Relaxed structures: Sn3Ge2SiN8

One point defect at a time was put into Sn3Ge2SiN8: Sn-on-Ge antisite (site 1 of 2); Sn-on-Ge antisite (site 2 of 2); Sn vacancy (site 1 of 3). The perfect cell has 28 atoms. Its lattice was held, and the atoms relaxed.

Sn3Ge2SiN8 (Pm), relaxed in r2SCAN:
{"group": "Pm", "cell": {"a": 8.345, "b": 3.21, "c": 8.355, "beta": 119.1}, "sites": [["Ge", "1a", 0.2398, 0, 0.8287], ["Ge", "1a", 0.6017, 0, 0.7844], ["N", "1a", 0.3437, 0, 0.3312], ["N", "1a", 0.35, 0, 0.6869], ["N", "1a", 0.6969, 0, 0.0398], ["N", "1a", 0.998, 0, 0.6442], ["N", "1b", 0.2742, 0.5, 0.9531], ["N", "1b", 0.6725, 0.5, 0.3133], ["N", "1b", 0.6786, 0.5, 0.7214], ["N", "1b", 0.996, 0.5, 0.2961], ["Si", "1b", 0.7606, 0.5, 0.1647], ["Sn", "1a", 0.1531, 0, 0.4162], ["Sn", "1b", 0.402, 0.5, 0.2308], ["Sn", "1b", 0.833, 0.5, 0.5891]]}

A neutral Sn-on-Ge antisite (site 1 of 2) in Sn3Ge2SiN8 (Pm), 28-atom cell, relaxed in r2SCAN:
28
Lattice="0 -6.4209 0 8.3444 0 -0.0628 4.1179 3.2105 7.2693" pbc="T T T"
N 2.692 -4.816 0.279
N 2.727 -1.605 0.338
Si 2.693 -3.203 1.185
Si 2.693 -0.007 1.185
Sn 5.96 -3.209 1.662
Sn 5.96 -0.002 1.662
N 1.274 -3.202 2.153
N 1.274 -0.009 2.153
N 4.039 -3.223 2.25
N 6.913 -1.605 2.306
N 4.039 0.012 2.25
N 6.805 -4.816 2.49
Sn 8.8 -4.816 2.91
Sn 8.826 -1.605 3.026
Sn 3.758 -3.168 4.236
Sn 3.758 -0.042 4.236
N 10.864 -1.605 4.542
N 2.798 1.605 4.78
N 8.414 1.605 4.888
N 8.192 -1.605 4.982
N 5.544 -3.087 5.189
N 5.544 -0.124 5.189
Sn 6.529 1.605 5.576
Ge 6.495 -1.605 5.693
Ge 9.698 -1.605 5.997
Ge 9.839 1.605 5.993
N 9.999 -3.195 6.902
N 9.999 -0.015 6.902

A neutral Sn-on-Ge antisite (site 1 of 2) in Sn3Ge2SiN8 (Pm), 28-atom cell, relaxed in PBE:
28
Lattice="0 -6.483 0 8.4023 0 -0.0616 4.148 3.2415 7.3482" pbc="T T T"
N 2.719 -4.862 0.287
N 2.754 -1.621 0.347
Si 2.713 -3.234 1.198
Si 2.713 -0.007 1.198
Sn 6.011 -3.241 1.677
Sn 6.011 0 1.677
N 1.267 -3.232 2.153
N 1.267 -0.009 2.153
N 4.069 -3.255 2.269
N 4.069 0.014 2.269
N 6.938 -1.621 2.377
N 6.848 -4.862 2.537
Sn 8.873 -4.862 2.95
Sn 8.892 -1.621 3.058
Sn 3.787 -3.2 4.273
Sn 3.787 -0.042 4.273
N 10.933 -1.621 4.574
N 2.789 1.621 4.785
N 8.467 1.621 4.947
N 8.251 -1.621 5.039
N 5.565 -3.12 5.275
N 5.565 -0.121 5.275
Sn 6.568 1.621 5.647
Ge 6.535 -1.621 5.762
Ge 9.774 -1.621 6.064
Ge 9.912 1.621 6.057
N 10.113 -3.226 6.975
N 10.113 -0.015 6.975

A neutral Sn-on-Ge antisite (site 2 of 2) in Sn3Ge2SiN8 (Pm), 28-atom cell, relaxed in r2SCAN:
28
Lattice="0 -6.4209 0 8.3444 0 -0.0628 4.1179 3.2105 7.2693" pbc="T T T"
N 2.722 -1.605 0.214
N 2.689 -4.816 0.256
Si 2.675 -3.207 1.15
Si 2.675 -0.004 1.15
Sn 5.97 -3.228 1.723
Sn 5.97 0.018 1.723
N 1.239 -3.198 2.101
N 1.239 -0.013 2.101
N 4.022 -3.185 2.221
N 4.022 -0.026 2.221
N 6.866 -1.605 2.414
N 6.822 -4.816 2.512
Sn 8.814 -4.816 2.946
Sn 8.829 -1.605 3.013
Sn 3.791 -3.196 4.229
Sn 3.791 -0.015 4.229
N 10.931 -1.605 4.544
N 2.651 1.605 4.546
N 8.152 1.605 4.882
N 8.255 -1.605 4.996
N 5.595 -3.192 5.222
N 5.595 -0.018 5.222
Ge 6.485 1.605 5.621
Ge 6.53 -1.605 5.669
Ge 9.775 -1.605 6.012
Sn 9.721 1.605 6.08
N 10.152 -3.089 6.98
N 10.152 -0.122 6.98

A neutral Sn-on-Ge antisite (site 2 of 2) in Sn3Ge2SiN8 (Pm), 28-atom cell, relaxed in PBE:
28
Lattice="0 -6.483 0 8.4023 0 -0.0616 4.148 3.2415 7.3482" pbc="T T T"
N 2.746 -1.621 0.221
N 2.711 -4.862 0.263
Si 2.693 -3.238 1.161
Si 2.693 -0.003 1.161
Sn 6.018 -3.259 1.737
Sn 6.018 0.018 1.737
N 1.233 -3.228 2.104
N 1.233 -0.013 2.104
N 4.05 -3.216 2.239
N 4.05 -0.025 2.239
N 6.897 -1.621 2.476
N 6.855 -4.862 2.568
Sn 8.88 -4.862 2.98
Sn 8.896 -1.621 3.048
Sn 3.817 -3.228 4.266
Sn 3.817 -0.014 4.266
N 10.998 -1.621 4.577
N 2.657 1.621 4.577
N 8.211 1.621 4.938
N 8.314 -1.621 5.055
N 5.619 -3.224 5.298
N 5.619 -0.017 5.298
Ge 6.569 -1.621 5.735
Ge 6.525 1.621 5.686
Ge 9.851 -1.621 6.083
Sn 9.793 1.621 6.149
N 10.269 -3.122 7.053
N 10.269 -0.12 7.053

A neutral Sn vacancy (site 1 of 3) in Sn3Ge2SiN8 (Pm), 28-atom cell, spin-polarized, relaxed in r2SCAN:
27
Lattice="0 -6.4209 0 8.3444 0 -0.0628 4.1179 3.2105 7.2693" pbc="T T T"
N 2.795 -4.816 0.26
N 2.685 -1.605 0.283
Si 2.707 -3.237 1.173
Si 2.707 0.026 1.173
Sn 5.984 -3.216 1.64
Sn 5.984 0.006 1.64
N 1.158 -3.146 1.903
N 1.158 -0.065 1.903
N 4.035 -3.201 2.26
N 4.035 -0.01 2.26
N 6.83 -1.605 2.401
N 6.604 -4.816 2.691
Sn 8.795 -1.605 2.968
Sn 3.839 -3.203 4.272
Sn 3.839 -0.008 4.272
N 2.658 -1.605 4.655
N 2.814 1.605 4.815
N 8.267 -1.605 4.948
N 8.224 1.605 4.952
N 5.657 -3.193 5.26
N 5.657 -0.018 5.26
Ge 6.571 -1.605 5.688
Ge 6.509 1.605 5.685
Ge 9.79 1.605 5.944
Ge 9.769 -1.605 5.975
N 9.961 -3.205 6.88
N 9.961 -0.005 6.88

A neutral Sn vacancy (site 1 of 3) in Sn3Ge2SiN8 (Pm), 28-atom cell, spin-polarized, relaxed in PBE:
27
Lattice="0 -6.483 0 8.4023 0 -0.0616 4.148 3.2415 7.3482" pbc="T T T"
N 2.804 -4.862 0.268
N 2.712 -1.621 0.274
Si 2.718 -3.267 1.186
Si 2.718 0.025 1.186
Sn 6.048 -3.257 1.669
Sn 6.048 0.015 1.669
N 1.164 -3.169 1.911
N 1.164 -0.073 1.911
N 4.064 -3.22 2.272
N 4.064 -0.022 2.272
N 6.868 -1.621 2.464
N 6.652 -4.862 2.745
Sn 8.871 -1.621 2.996
Sn 3.859 -3.236 4.305
Sn 3.859 -0.006 4.305
N 2.667 -1.621 4.689
N 2.82 1.621 4.844
N 8.328 -1.621 5.007
N 8.28 1.621 5.018
N 5.677 -3.222 5.33
N 5.677 -0.019 5.33
Ge 6.607 -1.621 5.75
Ge 6.554 1.621 5.732
Ge 9.856 1.621 6.012
Ge 9.847 -1.621 6.052
N 10.061 -3.236 6.964
N 10.061 -0.005 6.964
